Relaxed structures: V2O5

The amount of C in V2O5 was varied, by putting it in place of one O atom (site 1 of 3) in cells of 28 and 14 atoms. In each cell the atoms and the lattice relaxed.

C substituting for O (site 1 of 3) in V2O5 (C2/c), 5% C, spin-polarized, relaxed in HSE06:
28
Lattice="-6.016 -2.3618 -0.0061 1.2716 4.7067 -5.2402 1.2307 -4.6349 -5.1858" pbc="T T T"
V 0.567 -1.057 -9.074
O 2.179 -0.532 -9.1
O -0.41 0.359 -8.519
O -2.827 -0.264 -7.88
O 0.508 -2.004 -7.767
O -1.946 -2.592 -7.158
V -2.822 -1.191 -6.59
V -0.281 -3.454 -6.471
O 1.532 0.603 -6.54
V -0.182 1.111 -6.479
O -1.033 -0.26 -5.915
O -1.042 -4.954 -5.819
O -3.4 0.287 -5.294
O -3.405 -4.381 -5.248
O -0.124 2.076 -5.177
O -0.159 -2.52 -5.135
O -2.504 2.608 -4.558
O -2.535 -2.051 -4.533
V -3.252 1.208 -3.979
V -3.278 -3.452 -3.948
V -0.678 -1.089 -3.867
O 0.927 -0.531 -3.871
O -1.701 0.34 -3.304
O -4.028 -0.361 -2.672
O -0.719 -2.004 -2.561
O -3.067 -2.689 -1.937
V -3.786 -1.21 -1.349
C 0.304 0.666 -1.291

C substituting for O (site 1 of 3) in V2O5 (C2/c), 5% C, spin-polarized, relaxed in PBEsol:
28
Lattice="-6.015 -2.3218 -0.0161 1.2541 4.6487 -5.1403 1.2606 -4.6552 -5.1447" pbc="T T T"
O -3.806 -2.886 -9.027
V 0.507 -1.12 -8.96
O -0.393 0.289 -8.402
O -2.791 -0.259 -7.812
O 0.529 -2.074 -7.62
O -1.899 -2.624 -7.076
V -2.779 -1.203 -6.475
V -0.271 -3.483 -6.399
O 1.567 0.533 -6.438
V -0.145 1.081 -6.397
O -0.995 -4.981 -5.767
O -1.04 -0.324 -5.832
O -3.409 0.269 -5.256
O -3.389 -4.398 -5.242
O -0.1 2.027 -5.061
O -0.129 -2.57 -5.038
O -2.478 -2.02 -4.475
O -2.453 2.619 -4.467
V -3.37 -3.441 -3.909
O -5.073 -2.867 -3.863
V -3.367 1.211 -3.912
V -0.762 -1.106 -3.823
O -1.678 0.311 -3.263
O -3.987 -0.29 -2.684
O -0.729 -2.05 -2.487
O -3.056 -2.688 -1.929
C -5.698 -1.667 -1.289
V -3.822 -1.214 -1.331

C substituting for O (site 1 of 3) in V2O5 (C2/c), 5% C, spin-polarized, relaxed in r2SCAN:
28
Lattice="-6.0122 -2.3269 -0.0072 1.2626 4.6556 -5.1848 1.2663 -4.6614 -5.1893" pbc="T T T"
O -3.791 -2.891 -9.092
V 0.518 -1.121 -9.021
O -0.376 0.288 -8.473
O -2.786 -0.272 -7.874
O 0.546 -2.06 -7.682
O -1.887 -2.625 -7.126
V -2.77 -1.205 -6.54
O 1.578 0.532 -6.495
V -0.26 -3.486 -6.432
V -0.139 1.086 -6.437
O -1.023 -0.318 -5.882
O -0.998 -4.981 -5.817
O -3.393 -4.384 -5.278
O -3.407 0.282 -5.296
O -0.106 -2.587 -5.076
O -0.083 2.019 -5.102
O -2.473 -2.026 -4.506
O -2.452 2.618 -4.495
V -3.355 1.21 -3.951
V -3.361 -3.443 -3.949
O 0.947 -0.537 -3.883
V -0.753 -1.107 -3.843
O -1.669 0.306 -3.293
O -3.997 -0.304 -2.701
O -0.71 -2.034 -2.507
O -3.049 -2.683 -1.937
V -3.821 -1.213 -1.353
C -5.695 -1.726 -1.295

C substituting for O (site 1 of 3) in V2O5 (C2/c), 10% C, spin-polarized, relaxed in HSE06:
14
Lattice="0 4.6711 0 -1.2456 0 5.2173 6.0735 -2.3355 0.0421" pbc="T T T"
O 4.673 -0.277 0.095
O 2.3 0.263 0.714
V 1.399 3.557 1.255
O -0.311 4.09 1.304
V 4.052 1.221 1.396
O 3.151 2.599 1.936
O 0.777 2.058 2.556
O 4.076 0.273 2.695
O 1.679 -0.316 3.261
C -0.934 0.635 3.913
V 0.93 1.144 3.873
V 3.275 -1.191 3.995
O 2.526 2.02 4.607
O 0.13 2.609 5.173

C substituting for O (site 1 of 3) in V2O5 (C2/c), 10% C, spin-polarized, relaxed in PBEsol:
14
Lattice="0 4.6625 0 -1.2656 0 5.1215 6.1135 -2.3313 0.0276" pbc="T T T"
O 4.692 -0.275 0.136
O 2.331 0.284 0.694
V 1.401 3.547 1.237
O -0.316 4.1 1.28
V 4.079 1.216 1.351
O 3.15 2.616 1.895
O 0.789 2.056 2.452
O 4.088 0.256 2.69
O 1.677 -0.339 3.193
C -0.949 0.662 3.841
V 0.921 1.139 3.813
V 3.294 -1.192 3.897
O 2.538 1.992 4.517
O 0.127 2.587 5.02

C substituting for O (site 1 of 3) in V2O5 (C2/c), 10% C, spin-polarized, relaxed in r2SCAN:
14
Lattice="0 4.6674 0 -1.2625 0 5.1779 6.1109 -2.3337 0.031" pbc="T T T"
O 4.708 -0.278 0.127
O 2.325 0.28 0.706
V 1.402 3.553 1.245
O -0.316 4.109 1.294
V 4.078 1.219 1.375
O 3.154 2.613 1.914
O 0.772 2.056 2.493
O 4.101 0.272 2.709
O 1.684 -0.325 3.234
V 0.918 1.143 3.843
C -0.947 0.603 3.883
V 3.299 -1.19 3.955
O 2.533 2.008 4.564
O 0.116 2.606 5.089
